Relaxed structures from a DFT study of interstitial Mo in AlP (F-43m)

They can include metastable forms and reference structures, such as a clean host or a free molecule. Learned potentials proposed many of the starting structures, and made any amorphous part.

A periodic cell (Al27MoP27, charge +2, net moment 2 μB), relaxed in DD-RSH-CAM:
55
Lattice="-8.2175 0 8.2175 0 8.2175 8.2175 -8.2175 8.2175 0" pbc="T T T"
Al -0.001 0.001 0.002
Al -5.473 2.746 2.746
Al -2.747 5.471 2.744
Al -10.935 8.223 2.725
Al -8.219 10.934 2.728
P -4.11 4.112 4.111
P -6.844 6.843 4.107
P -9.592 9.594 4.116
Al -8.219 8.21 5.441
Al -5.497 0.006 5.5
Al -2.745 2.746 5.476
Al -5.474 5.471 5.475
Al -8.218 13.713 5.5
Al -10.842 5.639 5.587
Al -5.637 10.824 5.595
P -6.844 4.101 6.839
P -4.103 6.842 6.841
P -12.325 9.595 6.846
P -9.592 12.327 6.847
P -9.507 6.901 6.931
P -6.907 9.501 6.93
Al -8.205 5.415 8.232
Al -11 8.209 8.217
Al -5.425 8.198 8.235
Al -13.709 10.936 8.223
Al -8.214 10.992 8.22
Al -10.937 13.711 8.224
P -6.891 6.883 9.543
P -9.506 9.499 9.523
P -9.6 4.101 9.593
P -12.333 6.843 9.593
P -15.072 9.588 9.584
P -4.106 9.6 9.594
P -12.303 12.309 9.631
P -6.844 12.332 9.593
P -9.587 15.077 9.583
Al -10.828 10.819 10.809
Al -5.567 5.586 10.885
Al -13.714 8.227 10.944
Al -8.231 13.713 10.941
Al -8.201 8.197 11.008
P -9.598 6.843 12.331
P -6.844 9.599 12.328
P -12.326 9.659 12.326
P -15.037 12.312 12.349
Mo -12.328 12.336 12.328
P -9.658 12.318 12.315
P -12.313 15.056 12.342
Al -10.944 8.227 13.709
Al -8.232 10.938 13.705
P -12.339 12.319 14.993
P -9.585 9.585 15.07
P -15.073 15.077 15.067
Al -10.949 10.94 16.421
Al -13.716 13.712 16.422

A periodic cell (Al27MoP27, charge +1, net moment 1 μB), relaxed in DD-RSH-CAM:
55
Lattice="-8.2175 0 8.2175 0 8.2175 8.2175 -8.2175 8.2175 0" pbc="T T T"
Al -5.476 2.74 2.743
Al -2.745 5.478 2.745
Al -8.208 10.952 2.744
P -4.109 4.11 4.111
P -6.838 6.848 4.097
P -9.591 9.592 4.11
Al -8.23 8.194 5.442
Al -2.741 2.739 5.479
Al -5.473 5.479 5.476
Al -8.208 13.701 5.502
Al -10.874 5.554 5.552
Al -5.624 10.873 5.619
P -6.837 4.103 6.842
P -4.093 6.846 6.841
P -12.331 9.592 6.845
P -9.548 6.867 6.894
P -6.907 9.493 6.913
P -9.585 12.322 6.852
Al -8.219 0.013 8.218
Al -8.217 5.426 8.221
Al -11.001 8.195 8.208
Al -5.433 8.194 8.235
Al -13.695 10.954 8.23
Al -8.218 10.965 8.222
Al -10.933 13.701 8.231
Al -5.501 13.7 8.207
P -6.889 6.869 9.548
P -9.531 9.495 9.532
P -9.596 4.102 9.599
P -12.344 6.847 9.599
P -15.071 9.601 9.585
P -4.103 9.593 9.595
P -12.3 12.32 9.618
P -6.849 12.324 9.587
P -9.58 15.082 9.583
Al -10.813 10.879 10.823
Al -5.558 5.553 10.885
Al -8.226 13.702 10.938
Al -8.204 8.195 11.001
Al -13.7 8.253 10.957
Al -10.946 16.426 10.953
P -9.597 6.846 12.342
P -6.842 9.592 12.331
P -12.327 9.684 12.33
Mo -12.328 12.333 12.327
P -9.612 12.32 12.303
P -12.327 15.051 12.328
P -15.039 12.318 12.355
Al -10.952 8.251 13.7
Al -8.223 10.954 13.697
Al -13.704 16.426 13.705
P -12.354 12.318 15.034
P -9.584 9.603 15.069
P -15.073 15.081 15.072
Al -10.957 10.955 16.427

A periodic cell (Al27MoP27), relaxed in DD-RSH-CAM:
55
Lattice="-8.2175 0 8.2175 0 8.2175 8.2175 -8.2175 8.2175 0" pbc="T T T"
Al -2.739 5.477 2.741
P -4.109 4.108 4.111
P -6.846 6.843 4.098
P -9.591 9.588 4.106
Al -5.478 5.477 5.48
Al -8.218 8.207 5.452
Al -10.954 10.953 5.483
Al -10.886 5.55 5.553
Al -5.554 10.876 5.559
P -6.841 4.094 6.843
P -4.095 6.842 6.847
P -12.331 9.589 6.846
P -9.547 6.876 6.89
P -6.883 9.538 6.889
P -9.587 12.331 6.85
Al -8.219 0.01 8.218
Al -8.216 5.435 8.222
Al -10.986 8.207 8.219
Al -5.445 8.207 8.223
Al -13.684 10.955 8.239
Al -8.217 10.973 8.221
Al -10.949 13.69 8.241
P -9.593 4.093 9.597
P -12.34 6.843 9.592
P -6.885 6.877 9.551
P -9.549 9.538 9.554
P -15.066 9.593 9.589
P -4.101 9.589 9.595
P -12.315 12.331 9.614
P -6.849 12.333 9.59
P -9.582 15.079 9.582
Al -5.547 5.549 10.889
Al -10.88 10.876 10.88
Al -13.695 8.234 10.961
Al -8.214 8.207 10.991
Al -16.413 10.956 10.972
Al -5.48 10.954 10.957
Al -8.24 13.693 10.952
Al -10.958 16.411 10.964
P -9.59 6.842 12.342
P -12.329 9.614 12.325
P -6.843 9.589 12.335
P -15.037 12.332 12.34
Mo -12.328 12.341 12.326
P -9.615 12.335 12.315
P -12.326 15.044 12.33
Al -10.961 8.234 13.694
Al -8.239 10.959 13.686
Al -16.413 13.69 13.705
Al -13.693 16.413 13.697
P -12.34 12.336 15.042
P -9.591 9.595 15.065
P -15.072 15.078 15.072
Al -10.969 10.958 16.418
Al -13.704 13.693 16.417

A periodic cell (Al27MoP27, charge +4, net moment 2 μB), relaxed in DD-RSH-CAM:
55
Lattice="-8.2175 0 8.2175 0 8.2175 8.2175 -8.2175 8.2175 0" pbc="T T T"
Al -0.099 0.101 0.104
Al -2.689 2.637 0.068
Al -5.461 5.495 0.212
Al -2.634 0.093 2.643
Al -0.102 2.696 2.645
Al -5.471 2.759 2.767
Al -8.18 5.483 2.775
Al -2.765 5.463 2.762
Al -5.485 8.206 2.778
P -4.117 4.115 4.118
P -6.835 6.848 4.126
P -9.577 9.596 4.149
Al -5.489 0.206 5.475
Al -8.202 2.764 5.491
Al -2.768 2.753 5.469
Al -10.75 5.487 5.503
Al -5.479 5.472 5.481
Al -0.197 5.466 5.481
Al -8.181 8.207 5.477
Al -2.757 8.174 5.489
Al -5.493 10.766 5.46
P -6.847 4.117 6.842
P -4.118 6.834 6.844
P -9.553 6.898 6.883
P -12.301 9.601 6.882
P -6.855 9.57 6.888
P -9.614 12.285 6.875
Al -5.497 2.754 8.193
Al -8.207 5.461 8.194
Al -2.769 5.469 8.189
Al -10.937 8.235 8.242
Al -5.473 8.175 8.203
Al -8.216 10.951 8.23
P -9.628 4.143 9.556
P -12.291 6.897 9.629
P -6.888 6.864 9.567
P -15.032 9.6 9.605
P -9.584 9.608 9.593
P -4.159 9.572 9.597
P -12.304 12.287 9.559
P -6.865 12.308 9.612
P -9.585 15.002 9.586
Al -5.485 5.462 10.757
Al -8.235 8.223 10.941
Al -10.949 10.951 10.957
P -9.605 6.865 12.293
P -12.286 9.565 12.317
P -6.891 9.613 12.294
P -15.047 12.28 12.343
P -9.566 12.312 12.304
P -12.334 15.033 12.319
Mo -13.701 13.716 13.692
P -9.592 9.581 15.022
P -12.318 12.369 15.072
P -15.076 15.028 15.074

A periodic cell (Al27MoP27, charge -2, net moment 2 μB), relaxed in DD-RSH-CAM:
55
Lattice="-8.2175 0 8.2175 0 8.2175 8.2175 -8.2175 8.2175 0" pbc="T T T"
Al -0.029 0.03 0.023
Al -2.727 0.024 2.715
Al -2.738 5.483 2.743
Al -5.482 8.209 2.727
P -4.109 4.103 4.112
P -6.852 6.848 4.11
P -9.579 9.594 4.101
Al -5.478 5.475 5.484
Al -8.234 8.209 5.48
Al -10.945 10.945 5.487
Al -5.496 10.904 5.461
P -9.6 6.839 6.845
P -12.33 9.586 6.847
P -6.848 4.104 6.856
P -4.103 6.846 6.857
P -6.853 9.56 6.855
P -9.574 12.324 6.855
Al -10.975 2.766 8.208
Al -8.218 5.484 8.225
Al -10.968 8.206 8.211
Al -5.48 8.204 8.237
Al -13.692 10.944 8.235
Al -8.208 10.947 8.219
Al -10.943 13.685 8.231
P -9.598 4.114 9.581
P -12.334 6.839 9.579
P -6.837 6.831 9.609
P -15.081 9.602 9.607
P -9.581 9.573 9.595
P -4.105 9.607 9.569
P -12.318 12.322 9.599
P -6.849 12.33 9.584
P -9.587 15.068 9.592
Al -8.228 2.757 10.959
Al -8.199 8.201 10.979
Al -10.956 10.947 10.968
Al -5.487 10.944 10.955
Al -13.659 13.697 10.999
Al -8.226 13.688 10.954
P -12.258 15.178 12.238
P -9.567 6.828 12.341
P -12.32 9.559 12.323
P -6.833 9.576 12.348
P -15.098 12.26 12.273
P -9.594 12.329 12.333
Al -10.938 8.204 13.698
Al -8.223 10.944 13.697
Al -16.388 13.7 13.736
Mo -13.692 13.69 13.71
Al -10.986 13.735 13.65
Al -13.687 16.385 13.715
P -9.612 9.609 15.076
P -12.32 12.28 15.079
P -15.161 15.182 15.148
Al -13.747 13.735 16.408

A periodic cell (Al27MoP27, charge -4), relaxed in DD-RSH-CAM:
55
Lattice="-8.2175 0 8.2175 0 8.2175 8.2175 -8.2175 8.2175 0" pbc="T T T"
Al -8.2 10.942 2.763
P -4.101 4.101 4.105
P -6.855 6.858 4.11
P -9.589 9.58 4.107
Al -5.478 5.476 5.48
Al -8.225 8.23 5.505
Al -10.942 10.937 5.496
P -9.6 6.835 6.838
P -12.342 9.577 6.84
P -6.831 9.616 6.836
P -9.572 12.341 6.839
P -6.856 4.106 6.856
P -4.108 6.858 6.856
Al -8.24 5.477 8.242
Al -10.969 8.202 8.207
Al -5.495 8.233 8.232
Al -13.691 10.937 8.235
Al -2.757 10.946 8.201
Al -8.207 10.965 8.21
Al -10.95 13.675 8.229
Al -8.217 16.409 8.217
P -9.59 4.063 9.594
P -12.337 6.839 9.579
P -6.84 6.839 9.596
P -15.076 9.576 9.589
P -9.589 9.588 9.59
P -4.092 9.578 9.595
P -12.343 12.338 9.602
P -6.836 12.337 9.577
P -9.587 15.054 9.591
Al -10.938 5.481 10.942
Al -5.487 10.935 10.945
Al -13.677 8.228 10.954
Al -8.206 8.202 10.971
Al -10.97 10.967 10.969
Al -13.694 13.694 11.031
Al -8.225 13.672 10.953
Al -10.955 16.407 10.968
P -15.154 12.302 12.232
P -9.577 6.839 12.341
P -12.345 9.616 12.344
P -6.838 9.578 12.341
P -9.606 12.339 12.342
P -12.275 15.162 12.255
Al -10.952 8.23 13.679
Al -8.234 10.939 13.688
Al -13.697 11.061 13.698
Al -16.359 13.693 13.703
Mo -13.699 13.689 13.699
Al -11.04 13.693 13.694
Al -13.698 16.366 13.699
P -9.587 9.578 15.076
P -15.131 15.162 15.133
P -12.245 12.297 15.156
Al -13.7 13.692 16.361

A periodic cell (Al27MoP27, charge +6), relaxed in DD-RSH-CAM:
55
Lattice="-8.2175 0 8.2175 0 8.2175 8.2175 -8.2175 8.2175 0" pbc="T T T"
Al -0.126 0.123 0.128
Al -2.597 2.595 0.119
Al -5.463 5.484 0.256
Al -2.593 0.12 2.597
Al -0.119 2.594 2.6
Al -5.45 2.756 2.762
Al -2.759 5.443 2.764
Al -8.163 5.469 2.773
Al -5.477 8.16 2.773
P -4.105 4.101 4.109
P -6.82 6.818 4.12
P -9.565 9.57 4.168
Al -5.47 0.256 5.467
Al -8.173 2.759 5.485
Al -2.758 2.756 5.457
Al -10.68 5.478 5.474
Al -5.464 5.45 5.469
Al -0.254 5.484 5.461
Al -8.165 8.161 5.464
Al -2.768 8.161 5.481
Al -5.466 10.681 5.467
P -6.826 4.105 6.83
P -4.115 6.818 6.825
P -9.543 6.877 6.891
P -6.87 9.548 6.877
P -12.272 9.606 6.885
P -9.596 12.278 6.873
Al -5.483 2.757 8.178
Al -8.174 5.44 8.178
Al -2.765 5.472 8.168
Al -10.923 8.226 8.23
Al -5.453 8.165 8.171
Al -8.214 10.931 8.219
P -6.887 6.881 9.541
P -9.578 4.145 9.579
P -12.263 6.881 9.612
P -14.989 9.569 9.589
P -9.58 9.598 9.577
P -4.157 9.574 9.57
P -12.282 12.279 9.553
P -6.868 12.276 9.601
P -9.573 14.974 9.582
Al -5.475 5.48 10.682
Al -8.228 8.229 10.92
Al -10.937 10.934 10.938
P -9.609 6.886 12.262
P -12.276 9.545 12.28
P -6.885 9.608 12.269
P -9.552 12.276 12.283
P -15.001 12.35 12.375
P -12.355 14.999 12.364
Mo -13.681 13.675 13.687
P -9.584 9.572 14.99
P -12.367 12.352 15.002
P -15.01 14.999 15.011

A periodic cell (Al27MoP27, charge -3, net moment 1 μB), relaxed in DD-RSH-CAM:
55
Lattice="-8.2175 0 8.2175 0 8.2175 8.2175 -8.2175 8.2175 0" pbc="T T T"
Al -8.207 10.935 2.754
P -4.102 4.106 4.107
P -6.848 6.852 4.112
P -9.595 9.584 4.111
Al -11.005 5.516 5.489
Al -5.477 5.473 5.485
Al -8.227 8.222 5.49
Al -10.948 10.944 5.497
P -12.332 9.57 6.845
P -6.855 9.598 6.848
P -9.576 12.341 6.844
P -6.856 4.109 6.86
P -9.585 6.844 6.855
P -4.108 6.857 6.854
Al -8.238 5.468 8.245
Al -10.96 8.206 8.218
Al -5.49 8.229 8.227
Al -0.016 8.22 8.22
Al -13.685 10.942 8.228
Al -8.208 10.973 8.219
Al -2.769 10.951 8.197
Al -10.947 13.686 8.231
P -9.597 4.06 9.589
P -12.323 6.84 9.591
P -6.85 6.845 9.589
P -15.07 9.582 9.583
P -9.582 9.596 9.596
P -4.11 9.593 9.592
P -12.332 12.334 9.599
P -6.83 12.344 9.583
P -9.587 15.067 9.593
Al -10.935 5.472 10.949
Al -13.688 8.221 10.95
Al -8.206 8.205 10.974
Al -2.741 8.215 10.953
Al -5.493 10.939 10.962
Al -10.957 10.97 10.971
Al -13.707 13.696 10.995
Al -8.223 13.684 10.953
P -15.135 12.278 12.243
P -12.268 15.141 12.234
P -9.577 6.839 12.338
P -12.333 9.599 12.327
P -9.597 12.349 12.347
P -6.83 9.56 12.356
Al -10.952 8.225 13.686
Al -8.223 10.945 13.687
Al -13.718 10.984 13.689
Al -16.376 13.695 13.696
Mo -13.694 13.692 13.702
Al -13.681 16.344 13.717
P -9.596 9.598 15.066
P -12.284 12.269 15.093
P -15.149 15.147 15.149
Al -13.692 13.727 16.387

A periodic cell (Al27MoP27, charge -1, net moment 3 μB), relaxed in DD-RSH-CAM:
55
Lattice="-8.2175 0 8.2175 0 8.2175 8.2175 -8.2175 8.2175 0" pbc="T T T"
Al -0.032 0.054 0.033
Al -5.533 5.51 0.025
Al -2.711 0.055 2.713
Al -2.744 5.478 2.743
Al -5.481 8.212 2.741
P -4.11 4.101 4.11
P -6.85 6.842 4.109
P -9.568 9.609 4.113
Al -10.932 5.509 5.433
Al -5.48 5.467 5.482
Al -0.024 5.506 5.528
Al -8.217 8.214 5.478
Al -2.739 8.211 5.487
Al -10.963 10.941 5.489
Al -5.484 10.89 5.477
P -9.583 6.848 6.843
P -12.338 9.563 6.838
P -6.85 4.1 6.853
P -4.108 6.839 6.854
P -6.856 9.57 6.862
P -9.594 12.316 6.858
Al -10.962 2.753 8.223
Al -8.217 5.478 8.219
Al -10.969 8.198 8.209
Al -5.476 8.209 8.224
Al -13.688 10.939 8.216
Al -8.221 10.947 8.223
Al -10.948 13.69 8.232
P -9.592 4.115 9.587
P -12.334 6.846 9.592
P -6.844 6.844 9.588
P -15.064 9.607 9.608
P -9.588 9.565 9.591
P -4.114 9.608 9.572
P -12.319 12.315 9.586
P -6.857 12.316 9.594
P -9.588 15.078 9.592
Al -13.647 13.724 10.94
Al -8.222 2.753 10.952
Al -8.207 8.197 10.973
Al -10.954 10.947 10.959
Al -5.489 10.94 10.966
Al -8.226 13.69 10.95
P -12.235 15.146 12.231
P -9.594 6.845 12.335
P -12.317 9.569 12.321
P -6.837 9.562 12.344
P -15.092 12.294 12.306
P -9.582 12.317 12.322
Al -8.214 10.94 13.692
Mo -13.696 13.678 13.702
Al -13.695 16.369 13.701
P -9.609 9.61 15.068
P -12.307 12.303 15.084
P -15.166 15.147 15.162

A periodic cell (Al27MoP27, charge +5, net moment 1 μB), relaxed in DD-RSH-CAM:
55
Lattice="-8.2175 0 8.2175 0 8.2175 8.2175 -8.2175 8.2175 0" pbc="T T T"
Al -0.129 0.137 0.114
Al -2.667 2.678 0.141
Al -5.498 5.5 0.221
Al -2.608 0.128 2.611
Al -0.125 2.624 2.66
Al -5.473 2.754 2.785
Al -8.171 5.471 2.763
Al -2.767 5.468 2.782
Al -5.488 8.171 2.76
P -4.118 4.114 4.123
P -6.838 6.833 4.119
P -9.593 9.571 4.185
Al -5.516 0.225 5.518
Al -8.204 2.759 5.501
Al -2.773 2.764 5.479
Al -10.722 5.445 5.49
Al -5.48 5.469 5.482
Al -0.222 5.532 5.501
Al -8.182 8.173 5.48
Al -2.771 8.2 5.494
Al -5.434 10.733 5.47
P -6.847 4.115 6.843
P -4.118 6.841 6.835
P -9.567 6.871 6.887
P -12.299 9.612 6.895
P -6.867 9.578 6.857
P -9.598 12.298 6.868
Al -5.5 2.764 8.2
Al -8.196 5.455 8.199
Al -2.765 5.481 8.176
Al -10.946 8.223 8.235
Al -5.469 8.195 8.177
Al -8.214 10.95 8.221
P -6.89 6.897 9.547
P -9.581 4.16 9.621
P -12.285 6.871 9.613
P -15.023 9.593 9.609
P -9.583 9.599 9.569
P -4.169 9.583 9.597
P -12.291 12.299 9.557
P -6.859 12.28 9.612
P -9.58 14.999 9.585
Al -5.496 5.478 10.705
Al -8.239 8.236 10.935
Al -10.943 10.94 10.934
P -9.617 6.9 12.292
P -12.292 9.552 12.269
P -6.896 9.605 12.302
P -9.556 12.288 12.28
P -15.028 12.356 12.345
P -12.349 15.019 12.37
Mo -13.681 13.686 13.664
P -9.63 9.621 15.038
P -12.351 12.317 15.027
P -15.039 15.006 15.086
